Relaxed structures: CdSnO3

In CdSnO3, one O atom in 24 was replaced by C, Si or Ge. All runs used one cell of 40 atoms, in which the atoms and the lattice relaxed.

C substituting for O in CdSnO3 (R-3), 1 in 24, spin-polarized, relaxed in r2SCAN:
40
Lattice="5.4731 -3.1801 4.9802 -0.016 6.3928 5.0185 -5.4898 -3.1712 5.0042" pbc="T T T"
Cd -0.006 0.031 2.039
O -1.644 -0.173 3.844
O 0.937 -1.337 3.86
O 0.675 1.531 3.876
Sn -2.762 -1.594 4.814
Sn 2.754 -1.591 4.806
Sn -0.008 3.253 4.802
Sn -0.005 -0.06 5.226
O -3.461 -3.083 6.142
O 2.056 -3.085 6.126
O -1.131 -1.544 6.131
O 4.387 -1.427 6.131
O -0.938 4.645 6.106
O 1.839 -0.28 6.157
O -3.686 -0.232 6.157
O 1.628 3.372 6.151
C -0.71 1.661 6.253
Cd 0.016 -3.207 7.009
Cd 2.71 1.6 6.983
Cd -2.836 1.628 7.062
Cd -2.75 -1.577 7.987
Cd 2.746 -1.584 7.991
Cd -0.038 3.257 7.996
O 0.915 -4.506 8.84
O -1.646 -3.312 8.844
O 3.654 0.289 8.827
O -4.387 1.496 8.845
O 1.076 1.481 8.845
O 3.384 3.131 8.826
O 0.681 -1.658 8.856
O -1.83 0.271 8.864
O -2.095 3.119 8.868
Sn -0.018 0.027 9.805
Sn -0.017 -3.148 10.178
Sn -2.753 1.639 10.212
Sn 2.717 1.638 10.169
O -0.704 -1.466 11.142
O 1.608 0.2 11.141
O -0.958 1.365 11.152
Cd -0.055 0.057 12.995

C substituting for O in CdSnO3 (R-3), 1 in 24, spin-polarized, relaxed in PBEsol:
40
Lattice="5.4857 -3.1888 4.9622 -0.0134 6.3911 4.9852 -5.492 -3.1769 4.9764" pbc="T T T"
Cd -0.005 0.033 2.028
O 0.922 -1.354 3.844
O -1.644 -0.163 3.822
O 0.686 1.511 3.84
Sn -2.763 -1.596 4.784
Sn 2.754 -1.598 4.78
Sn -0.003 3.246 4.762
Sn -0.007 -0.056 5.22
O -3.465 -3.087 6.12
O 2.061 -3.091 6.114
O -1.138 -1.549 6.121
O 4.389 -1.44 6.117
O 1.847 -0.284 6.142
O -3.688 -0.237 6.136
O 1.638 3.36 6.122
O -0.925 4.651 6.075
C -0.72 1.686 6.221
Cd 2.72 1.595 6.936
Cd 0.021 -3.214 6.963
Cd -2.813 1.617 7.003
Cd -0.027 3.237 7.943
Cd -2.744 -1.588 7.955
Cd 2.756 -1.593 7.966
O 0.919 -4.523 8.788
O -1.642 -3.321 8.789
O 0.692 -1.678 8.798
O -1.824 0.261 8.8
O 3.665 0.282 8.765
O -4.375 1.488 8.773
O 1.091 1.475 8.787
O -2.083 3.11 8.806
O 3.398 3.118 8.766
Sn -0.006 0.015 9.747
Sn -0.012 -3.164 10.134
Sn 2.734 1.627 10.123
Sn -2.744 1.631 10.157
O -0.7 -1.471 11.095
O 1.623 0.178 11.093
O -0.942 1.355 11.1
Cd -0.041 0.037 12.938

C substituting for O in CdSnO3 (R-3), 1 in 24, spin-polarized, relaxed in r2SCAN+D3(BJ):
40
Lattice="5.4619 -3.1738 4.9532 -0.0162 6.381 4.992 -5.4765 -3.1634 4.9756" pbc="T T T"
Cd -0.005 0.033 2.026
O 0.938 -1.332 3.835
O -1.638 -0.174 3.817
O 0.673 1.527 3.852
Sn -2.755 -1.59 4.784
Sn 2.75 -1.587 4.777
Sn -0.01 3.245 4.776
Sn -0.004 -0.06 5.201
O -3.451 -3.076 6.111
O 2.054 -3.077 6.097
O -1.128 -1.542 6.099
O 4.377 -1.422 6.104
O 1.837 -0.279 6.127
O -3.676 -0.23 6.126
O 1.623 3.366 6.124
O -0.935 4.637 6.078
C -0.71 1.658 6.22
Cd 2.704 1.598 6.943
Cd 0.018 -3.201 6.968
Cd -2.828 1.626 7.018
Cd -2.743 -1.573 7.945
Cd 2.743 -1.581 7.951
Cd -0.035 3.256 7.958
O 0.914 -4.496 8.788
O -1.639 -3.303 8.79
O 0.681 -1.653 8.802
O -1.826 0.272 8.811
O 3.646 0.292 8.774
O -4.377 1.493 8.794
O 1.074 1.482 8.792
O -2.091 3.113 8.814
O 3.376 3.127 8.774
Sn -0.018 0.03 9.748
Sn -0.015 -3.139 10.125
Sn 2.712 1.636 10.117
Sn -2.747 1.637 10.158
O -0.7 -1.46 11.085
O 1.605 0.202 11.084
O -0.955 1.364 11.094
Cd -0.052 0.057 12.927

C substituting for O in CdSnO3 (R-3), 1 in 24, spin-polarized, relaxed in HSE06:
40
Lattice="5.4575 -3.1718 4.9988 -0.0199 6.3708 5.0382 -5.4863 -3.1654 5.0346" pbc="T T T"
Cd -0.007 0.024 2.037
O 0.932 -1.341 3.881
O -1.65 -0.172 3.873
O 0.67 1.534 3.905
Sn 2.745 -1.591 4.83
Sn -0.004 3.249 4.82
Sn -2.762 -1.586 4.852
Sn -0.006 -0.062 5.233
O 2.044 -3.084 6.138
O 4.38 -1.43 6.14
O -0.943 4.62 6.119
O -3.463 -3.077 6.17
O -1.129 -1.533 6.154
O 1.831 -0.283 6.171
O -3.689 -0.227 6.181
O 1.624 3.358 6.155
C -0.699 1.637 6.3
Cd 0.01 -3.195 7.037
Cd 2.697 1.592 7.005
Cd -2.848 1.628 7.099
Cd -2.755 -1.573 8.034
Cd 2.725 -1.585 8.025
Cd -0.055 3.232 8.038
O 0.907 -4.495 8.889
O -1.661 -3.308 8.898
O 0.668 -1.655 8.908
O -1.835 0.266 8.919
O 3.643 0.268 8.88
O -4.392 1.497 8.896
O 1.064 1.465 8.893
O -2.101 3.112 8.929
O 3.371 3.115 8.87
Sn -0.031 0.022 9.859
Sn -0.03 -3.145 10.218
Sn 2.701 1.622 10.203
Sn -2.756 1.633 10.254
O -0.72 -1.471 11.184
O 1.595 0.195 11.18
O -0.968 1.36 11.198
Cd -0.074 0.06 13.057

Si substituting for O in CdSnO3 (R-3), 1 in 24, relaxed in r2SCAN:
40
Lattice="5.6935 -3.2622 5.0128 -0.0668 6.6599 5.171 -5.4712 -3.0566 4.8982" pbc="T T T"
Cd 0 0.23 2.14
O -1.56 0.053 3.922
O 0.936 1.443 3.936
O 1.121 -1.332 3.958
Sn 0.096 3.257 4.739
Sn -2.723 -1.409 4.763
Sn 2.953 -1.569 4.89
Sn 0.191 -0.031 5.311
O -3.489 -2.97 6.036
O -1.052 -1.646 6.037
O 2.21 -3.125 6.102
O -3.689 -0.09 6.1
O 4.578 -1.371 6.245
O 2.102 -0.245 6.209
O 1.701 3.537 6.183
O -0.886 5.049 6.34
Cd -2.992 2.067 6.786
Cd 0.15 -3.32 6.888
Cd 2.785 1.799 7.03
Si -0.795 1.11 7.4
Cd -2.599 -1.653 7.858
Cd 3.01 -1.369 8.118
Cd -0.089 3.846 8.059
O 0.477 1.65 8.363
O -1.483 0.143 8.602
O 1.155 -4.427 8.791
O -1.353 -3.254 8.763
O -4.269 1.781 8.775
O 3.307 0.714 8.874
O -2.143 3.564 8.939
O 0.976 -1.454 9.017
O 3.59 3.448 9.049
Sn 0.102 0.164 9.95
Sn 0.224 -3.026 10.148
Sn -2.809 2.087 10.241
Sn 3.073 1.943 10.422
O -0.989 1.599 10.995
O -0.517 -1.335 11.205
O 1.624 0.655 11.215
Cd 0.187 0.308 13.242

Si substituting for O in CdSnO3 (R-3), 1 in 24, relaxed in PBEsol:
40
Lattice="5.6788 -3.2383 5.0103 -0.041 6.6303 5.1518 -5.4751 -3.0729 4.8912" pbc="T T T"
Cd 0.005 0.213 2.116
O 1.103 -1.312 3.942
O -1.568 0.038 3.886
O 0.874 1.479 3.879
Sn -2.719 -1.434 4.748
Sn 0.057 3.28 4.776
Sn 2.936 -1.553 4.871
Sn 0.173 -0.001 5.293
O -3.486 -2.978 6.03
O 2.204 -3.106 6.116
O -1.062 -1.625 6.051
O -3.685 -0.101 6.086
O 4.564 -1.379 6.219
O 2.097 -0.217 6.206
O 1.723 3.509 6.202
O -0.821 4.984 6.285
Cd -3.015 2.008 6.778
Cd 0.134 -3.294 6.872
Cd 2.821 1.776 7.044
Si -0.797 1.122 7.391
Cd -2.629 -1.629 7.855
Cd 2.981 -1.395 8.082
Cd -0.046 3.809 8.051
O 0.521 1.612 8.347
O -1.519 0.181 8.62
O -1.38 -3.242 8.732
O 1.135 -4.43 8.763
O -4.289 1.751 8.766
O 3.54 0.647 8.881
O -2.1 3.502 8.902
O 0.956 -1.46 8.971
O 3.561 3.404 8.993
Sn 0.099 0.147 9.942
Sn 0.207 -3.035 10.123
Sn -2.784 2.03 10.221
Sn 3.09 1.923 10.403
O -0.956 1.579 11.02
O -0.507 -1.349 11.206
O 1.66 0.628 11.17
Cd 0.172 0.298 13.228

Si substituting for O in CdSnO3 (R-3), 1 in 24, relaxed in r2SCAN+D3(BJ):
40
Lattice="5.6771 -3.2592 4.9853 -0.07 6.6339 5.1333 -5.4524 -3.0487 4.8713" pbc="T T T"
Cd 0.007 0.227 2.122
O 1.118 -1.328 3.928
O -1.555 0.045 3.891
O 0.929 1.439 3.909
Sn -2.712 -1.418 4.729
Sn 0.069 3.242 4.708
Sn 2.943 -1.564 4.855
Sn 0.188 -0.032 5.281
O -3.471 -2.971 5.998
O -1.044 -1.648 6.001
O 2.212 -3.111 6.084
O -3.669 -0.093 6.068
O 4.564 -1.376 6.21
O 2.096 -0.242 6.174
O 1.681 3.517 6.154
O -0.875 5.03 6.276
Cd -2.981 2.062 6.737
Cd 0.152 -3.313 6.852
Cd 2.774 1.789 6.989
Si -0.792 1.108 7.356
Cd -2.59 -1.643 7.813
Cd -0.08 3.824 7.993
Cd 3.001 -1.385 8.067
O 0.489 1.631 8.321
O -1.497 0.159 8.567
O 1.15 -4.428 8.74
O -1.346 -3.243 8.711
O -4.265 1.758 8.713
O 3.324 0.692 8.823
O -2.133 3.533 8.867
O 0.967 -1.457 8.956
O 3.555 3.425 8.972
Sn 0.101 0.156 9.895
Sn 0.229 -3.026 10.095
Sn -2.8 2.057 10.17
Sn 3.058 1.932 10.357
O -0.988 1.581 10.946
O -0.506 -1.339 11.156
O 1.621 0.65 11.153
Cd 0.175 0.283 13.161

Si substituting for O in CdSnO3 (R-3), 1 in 24, relaxed in HSE06:
40
Lattice="5.6883 -3.2444 5.031 -0.0659 6.6706 5.2194 -5.4721 -3.0437 4.9202" pbc="T T T"
Cd -0.012 0.248 2.158
O 1.114 -1.333 3.998
O -1.565 0.084 3.967
O 0.952 1.444 3.962
Sn -2.729 -1.372 4.806
Sn 0.142 3.249 4.797
Sn 2.95 -1.569 4.927
Sn 0.194 -0.019 5.336
O 2.184 -3.141 6.081
O -3.5 -2.947 6.069
O -1.058 -1.623 6.067
O -3.712 -0.073 6.12
O 2.096 -0.247 6.237
O 1.745 3.547 6.197
O 4.571 -1.345 6.271
O -0.911 5.071 6.448
Cd -3.013 2.061 6.835
Cd 0.144 -3.308 6.893
Cd 2.794 1.804 7.054
Si -0.8 1.118 7.433
Cd -2.592 -1.649 7.903
Cd 3.01 -1.312 8.181
Cd -0.13 3.871 8.156
O 0.445 1.691 8.399
O -1.449 0.123 8.621
O 1.158 -4.383 8.832
O -1.361 -3.25 8.805
O 3.252 0.768 8.916
O -4.261 1.813 8.851
O -2.166 3.618 9.033
O 0.988 -1.422 9.081
O 3.641 3.481 9.156
Sn 0.1 0.192 9.994
Sn 0.208 -2.994 10.177
Sn -2.814 2.141 10.313
Sn 3.086 1.956 10.486
O -0.989 1.642 11.015
O -0.538 -1.314 11.218
O 1.617 0.669 11.262
Cd 0.215 0.363 13.357

Ge substituting for O in CdSnO3 (R-3), 1 in 24, relaxed in r2SCAN:
40
Lattice="5.7134 -3.1438 5.1719 0.1319 6.6013 5.2245 -5.3624 -3.0959 4.8212" pbc="T T T"
Cd -0.008 0.024 2.065
O -1.459 -0.034 3.882
O 1.151 -1.236 3.987
O 0.86 1.705 4.132
Sn -2.659 -1.47 4.768
Sn 0.242 3.485 4.907
Sn 2.969 -1.551 4.951
Sn 0.196 0.015 5.361
O -3.395 -3.056 5.98
O -3.739 -0.283 6.113
O 2.268 -3.085 6.186
O -1.039 -1.548 6.158
O 1.894 3.56 6.192
O -0.733 4.84 6.177
O 4.598 -1.414 6.292
O 2.119 -0.222 6.283
Cd -3.087 1.752 6.6
Cd 0.201 -3.223 6.934
Cd 2.861 1.748 7.14
Ge -0.724 1.57 7.167
Cd -2.504 -1.422 7.947
Cd 3.14 -1.394 8.154
Cd 0.406 3.601 8.303
O -1.25 0.526 8.741
O -4.043 1.782 8.746
O -1.302 -3.151 8.802
O 1.284 -4.3 8.866
O -1.77 3.544 9.008
O 1.173 -1.419 9.144
O 1.594 1.646 9.065
O 3.773 3.406 9.124
O 4.099 0.369 9.249
Sn 0.362 0.255 10.019
Sn -2.428 2 10.149
Sn 0.279 -2.998 10.185
Sn 3.146 1.858 10.44
O -0.694 1.64 11.148
O -0.418 -1.317 11.204
O 1.821 0.589 11.462
Cd 0.471 0.443 13.318

Ge substituting for O in CdSnO3 (R-3), 1 in 24, relaxed in PBEsol:
40
Lattice="5.7404 -3.1344 5.1873 0.1624 6.6197 5.2303 -5.3416 -3.0933 4.7806" pbc="T T T"
Cd -0.014 0 2.036
O -1.424 -0.011 3.854
O 1.179 -1.222 3.982
O 0.906 1.726 4.125
Sn -2.628 -1.46 4.736
Sn 0.27 3.502 4.903
Sn 2.996 -1.546 4.959
Sn 0.224 0.043 5.355
O -3.373 -3.042 5.956
O -3.705 -0.257 6.08
O 2.279 -3.086 6.185
O -1.021 -1.528 6.154
O 1.902 3.58 6.232
O -0.715 4.84 6.185
O 4.625 -1.414 6.313
O 2.147 -0.208 6.293
Cd -3.05 1.755 6.562
Cd 0.215 -3.218 6.894
Cd 2.883 1.753 7.115
Ge -0.692 1.616 7.189
Cd -2.46 -1.416 7.923
Cd 3.192 -1.366 8.166
Cd 0.487 3.629 8.328
O -1.221 0.538 8.734
O -3.988 1.814 8.714
O 1.34 -4.289 8.844
O -1.246 -3.139 8.761
O 1.637 1.675 9.042
O -1.695 3.561 8.981
O 1.226 -1.398 9.122
O 3.836 3.429 9.128
O 4.147 0.375 9.261
Sn 0.407 0.266 10.012
Sn -2.377 2.021 10.134
Sn 0.329 -2.984 10.159
Sn 3.197 1.878 10.435
O -0.641 1.661 11.143
O -0.383 -1.309 11.186
O 1.873 0.591 11.458
Cd 0.556 0.484 13.327

Ge substituting for O in CdSnO3 (R-3), 1 in 24, relaxed in r2SCAN+D3(BJ):
40
Lattice="5.6884 -3.1383 5.1193 0.1183 6.5755 5.177 -5.3703 -3.0941 4.8046" pbc="T T T"
Cd 0.003 0.039 2.058
O 1.135 -1.233 3.943
O -1.475 -0.046 3.851
O 0.831 1.684 4.081
Sn -2.67 -1.478 4.734
Sn 2.95 -1.546 4.9
Sn 0.223 3.461 4.865
Sn 0.18 0.003 5.324
O -3.397 -3.056 5.954
O -1.046 -1.558 6.112
O -3.746 -0.301 6.089
O 1.881 3.534 6.136
O -0.738 4.827 6.134
O 2.258 -3.068 6.151
O 4.577 -1.413 6.234
O 2.103 -0.221 6.233
Cd -3.106 1.742 6.55
Cd 0.191 -3.22 6.889
Ge -0.749 1.559 7.099
Cd 2.854 1.738 7.092
Cd -2.529 -1.425 7.897
Cd 3.104 -1.41 8.084
Cd 0.374 3.585 8.226
O -1.333 -3.146 8.742
O -1.281 0.517 8.673
O -4.07 1.754 8.684
O 1.244 -4.3 8.795
O -1.803 3.511 8.924
O 1.555 1.64 8.994
O 3.727 3.382 9.03
O 1.136 -1.427 9.068
O 4.056 0.366 9.155
Sn 0.334 0.247 9.942
Sn 0.247 -3 10.118
Sn -2.454 1.973 10.076
Sn 3.112 1.846 10.363
O -0.433 -1.319 11.141
O -0.725 1.618 11.081
O 1.791 0.587 11.382
Cd 0.415 0.414 13.214

Ge substituting for O in CdSnO3 (R-3), 1 in 24, relaxed in HSE06:
40
Lattice="5.8054 -3.133 5.3652 0.228 6.652 5.3605 -5.2072 -3.0499 4.7561" pbc="T T T"
Cd -0.059 -0.03 2.04
O -1.314 0.027 3.939
O 1.267 -1.242 4.121
O 1.025 1.783 4.323
Sn -2.54 -1.407 4.819
Sn 3.066 -1.559 5.12
Sn 0.355 3.546 5.061
Sn 0.311 0.054 5.438
O -3.302 -3.024 5.93
O -3.626 -0.17 6.083
O -0.959 -1.494 6.242
O 2.324 -3.13 6.255
O -0.668 4.891 6.262
O 2.198 -0.236 6.408
O 1.978 3.654 6.361
O 4.671 -1.395 6.493
Cd -2.848 1.801 6.621
Cd 0.283 -3.211 6.985
Cd 2.843 1.754 7.206
Ge -0.501 1.622 7.317
Cd -2.249 -1.326 8.068
Cd 3.37 -1.276 8.389
Cd 0.646 3.647 8.527
O -3.772 1.87 8.829
O -1.04 -3.109 8.9
O -1.013 0.594 8.884
O 1.549 -4.241 9.054
O -1.518 3.69 9.171
O 1.414 -1.329 9.328
O 1.845 1.679 9.259
O 4.039 3.499 9.439
O 4.34 0.387 9.561
Sn 0.568 0.311 10.21
Sn -2.187 2.116 10.24
Sn 0.515 -2.925 10.31
Sn 3.352 1.907 10.644
O -0.469 1.762 11.24
O -0.288 -1.276 11.273
O 2.02 0.6 11.657
Cd 0.897 0.566 13.628
